Sc4RuCuAgGa (R3m)

Sc4RuCuAgGa was modelled from Sc4RuCu2Ga (R-3m) by making a 1 + 1 superlattice of Cu and Ag (0001) planes ({111} on the underlying cubic axes).

The geometry is from r2SCAN (VASP, 500 eV cutoff) under symmetry constraints. Single-point runs followed with r2SCAN-L (VASP). Values from PBEsol (Quantum ESPRESSO) and the machine-learned potential SevenNet-0 follow a separate relaxation.

Computing times, on virtual CPUs of a shared Intel Xeon server
Method | k-points | One run
r2SCAN (VASP) | 10×10×10 | not given
r2SCAN (GPAW) | 10×10×10 | 27 min on 8 CPUs
PBEsol (Quantum ESPRESSO) | 10×10×10 | not given
r2SCAN-L (VASP) | 10×10×10 | not given
SevenNet-0 | n/a | under 1 s on 1 CPU
One run is the wall time to compute the 8-atom cell from scratch, at fixed geometry with those k-points, plus any analysis of its bands, orbitals and charges, which differs between methods.

r2SCAN-L is an orbital-free form of r2SCAN, which takes the density's Laplacian in place of the kinetic energy density. The density of states is a broadened average over interpolated bands, and can be 20% or more from the value at the Fermi level itself. The k-mesh alone can make changes of about 3% in the density of states, so its trend here is hardly resolved.

data_Sc4RuCuAgGa
_symmetry_space_group_name_H-M 'R3m'
_symmetry_Int_Tables_number 160
_cell_length_a 4.665
_cell_length_b 4.665
_cell_length_c 22.942
_cell_angle_alpha 90
_cell_angle_beta 90
_cell_angle_gamma 120
loop_
_atom_site_label
_atom_site_fract_x
_atom_site_fract_y
_atom_site_fract_z
Sc1 0 0 0.1175
Sc2 0 0 0.8772
Sc3 0 0 0.3737
Sc4 0 0 0.6316
Ag1 0 0 0.2484
Cu1 0 0 0.7516
Ga1 0 0 0.5001
Ru1 0 0 0.9999

Property | Method and value
Formation energy (eV/atom) | r2SCAN gives −0.500, PBEsol gives −0.477, SevenNet-0 gives −0.498
Volume per atom (Å³) | r2SCAN gives 18.02, PBEsol gives 17.44, SevenNet-0 gives 18.31
Bulk modulus (GPa) | SevenNet-0 gives 90
Density of states within 0.4 eV of E_F (states/eV per atom) | r2SCAN gives 0.56, PBEsol gives 0.61, r2SCAN-L gives 0.61

It has no band gap in r2SCAN.

At 0 K, SevenNet-0 finds no imaginary vibration in a supercell of 64 atoms.